Tetragonal LaRh2PtB from first principles

The starting structure is a calculated one from the Open Quantum Materials Database.

Method
r2SCAN: meta-GGA DFT (our DFT code), gave the structure
PBEsol: plane-wave DFT (our DFT code), relaxed for itself

Computing times, on virtual CPUs of a shared AMD EPYC server
Method | k-points | One run
r2SCAN (our DFT code) | 8×8×8 | 55 s on 1 CPU
PBEsol (our DFT code) | 8×8×8 | 24 s on 1 CPU
OFR2 (VASP) | 8×8×8 | not given
SCAN (GPAW) | 8×8×8 | not given
HSE06 (our DFT code) | 7×7×7 | 90 s on 2 CPUs
RPA@r2SCAN (VASP) | n/a | not given
PBEsol+DMFT (w2dynamics) | 12×12×12 | not given
One run is the wall time to compute the 5-atom cell from scratch, at fixed geometry with those k-points, plus any analysis of its bands, orbitals and charges, which differs between methods. The RPA's time for a cell covers about twenty starts of its program, on the primitive cell and several k-meshes, which count as one run. DMFT's k-points and times are for primitive cells, which can have fewer atoms, and one run covers its bands and all the iterations of its loop.

The plasma energy is the unscreened one, from the bands' slopes on the Fermi surface, which was sampled on a fine grid of its own, and not on the k-mesh. It is not the plasmon's energy, which is shifted by transitions between bands. Among metals that have been measured, Drude fits to optical data mostly come within 10% of such values for simple and noble metals. They are up to about 40% lower for transition metals and their compounds, and lower still for strongly correlated ones. The mean over directions is a root mean square. Spin-orbit coupling can matter with Pt: in tests on metals with 5d elements, it lowered the plasma energy by 5% typically and 17% at most. The resistivity is only the part that phonons cause in a perfect, ordered crystal, by the Boltzmann equation with harmonic phonons and no thermal expansion. In tests, half of 74 compounds measured 1.1 to 2 times r2SCAN's value, or 1.2 to 2.1 times PBEsol's, in part from their defects. A quarter measured more, carbides often several times as much, and a few about a third less than was computed. Spin-orbit coupling is left out, and can matter with Pt: in tests with Ta, W, Re, Ir and Pt, leaving it out put the resistivity 4 to 36% low. The mean over directions is the inverse of the mean conductivity, and is near a polycrystal's value.

Structure
data_LaRh2PtB
_symmetry_space_group_name_H-M 'P4/mmm'
_symmetry_Int_Tables_number 123
_cell_length_a 4.319
_cell_length_b 4.319
_cell_length_c 4.254
_cell_angle_alpha 90
_cell_angle_beta 90
_cell_angle_gamma 90
loop_
_atom_site_label
_atom_site_fract_x
_atom_site_fract_y
_atom_site_fract_z
B1 0.5 0.5 0.5
Rh1 0 0.5 0.5
La1 0 0 0
Pt1 0.5 0.5 0

Properties
Method | Formation energy (eV/atom) | Volume per atom (Å³) | Resistivity from phonons at 300 K (mean over directions), in μΩ cm | Drude plasma energy (mean over directions), in eV
r2SCAN | −0.802 | 15.87 | 19.6 | 2.55
PBEsol | −0.739 | 15.49 | 17.7 | 2.52

It has no band gap in r2SCAN. It has none in HSE06 either. Dynamical mean-field theory (PBEsol+DMFT in w2dynamics; U = 4.5 eV and J = 0.67 eV on Rh d; no 4f states) describes the paramagnet at 600 K. Such results depend on U and J. The paramagnet is a Fermi liquid. It has a mass enhancement of 1.1 and no large unscreened d moment.

Stability
At 0 K, r2SCAN finds no imaginary vibration in a supercell of 135 atoms. The RPA's numerical error is about 5 meV per atom in a crystal with a clear gap and 15 in one without, or at times three times that, so it doesn't resolve smaller differences. In RPA@r2SCAN (VASP), at the r2SCAN geometry, this crystal's formation energy from the elements is −0.724 eV/atom.